Tetragonal ZnIn6SiN8 from first principles

This crystal was modelled from ZnGa6SiN8 (P-42m; itself made from Ga3AlN4 by substitution) by replacing Ga by In.

Structure relaxed by r2SCAN in our DFT code. Also run on that structure: the hybrid HSE06 (VASP).

Computing times, on virtual CPUs of a shared AMD EPYC server
Method | k-points | One run
r2SCAN (our DFT code) | 6×6×3 | 60 s on 1 CPU
mTASK (VASP) | 6×6×3 | not given
r2SCAN+D3(BJ)-ATM (our DFT code) | 6×6×3 | 41 s on 1 CPU
HISS+SOC (our DFT code) | 3×3×2 | 4.8 min on 4 CPUs
HSE06 (VASP) | 3×3×2 | not given
One run is the wall time to compute the 16-atom cell from scratch, at fixed geometry with those k-points, plus any analysis of its bands, orbitals and charges, which differs between methods.

For the thermal conductivity, force constants were fitted to randomly displaced supercells, with k-meshes of their own, for the phonons' Boltzmann equation with three-phonon, four-phonon and isotope scattering. The crystal is perfect, ordered and at its 0 K volume, and conduction and scattering by electrons are left out. With r2SCAN or PBEsol, half of about 90 measured crystals came within a fifth and nine in ten within a factor of 2, not counting the softest and most anharmonic, for which no value is given. A learned potential lacks long-range dipole forces, and is typically 10 to 25% from DFT.

The crystal is tetragonal (P-42m). Its primitive cell in POSCAR format:
ZnIn6SiN8
1.0
4.8358 0 0
0 4.8358 0
0 0 9.684
N Si Zn In
8 1 1 6
Direct
0.756 0.756 0.3731
0.244 0.244 0.3731
0.2155 0.7845 0.1032
0.7845 0.2155 0.1032
0.7845 0.7845 0.8968
0.2155 0.2155 0.8968
0.244 0.756 0.6269
0.756 0.244 0.6269
0 0 0
0 0 0.5
0 0.5 0.2465
0.5 0 0.2465
0.5 0.5 0
0 0.5 0.7535
0.5 0 0.7535
0.5 0.5 0.5

Method | Band gap (eV) | Formation energy (eV/atom) | Volume per atom (Å³) | Mean lattice thermal conductivity at 300 K (W/(m K))
r2SCAN | 0.22 | −0.220 | 14.15 | 34.6
HSE06 | 0.95 | n/a | n/a | n/a

The r2SCAN gap is so narrow that the bands may be crossed or inverted. The hybrid HISS+SOC in our DFT code disagrees on the band gap, giving 1.61 eV. The tight-binding model GFN1-xTB disagrees on the volume per atom, giving 16.52 Å³.

At 0 K, r2SCAN finds no imaginary vibration at the zone centre.